Relaxed structures: Sn3S5Se

In Sn3S5Se, every Sn atom was replaced by Ge or Hf. Each began in the structure of Sn3S5Se, and the atoms and the lattice relaxed within its symmetry.

Ge3S5Se (P3m1), held on the lattice of Sn3S5Se, relaxed in PBE+D3(BJ) (VASP):
{"group": "P3m1", "cell": {"a": 3.696, "c": 17.502}, "sites": [["Ge", "1b", "1/3", "2/3", 0.001], ["Ge", "1b", "1/3", "2/3", 0.327], ["Ge", "1b", "1/3", "2/3", 0.6745], ["S", "1a", 0, 0, 0.2513], ["S", "1a", 0, 0, 0.9252], ["S", "1c", "2/3", "1/3", 0.0769], ["S", "1c", "2/3", "1/3", 0.403], ["S", "1c", "2/3", "1/3", 0.7514], ["Se", "1a", 0, 0, 0.5898]]}
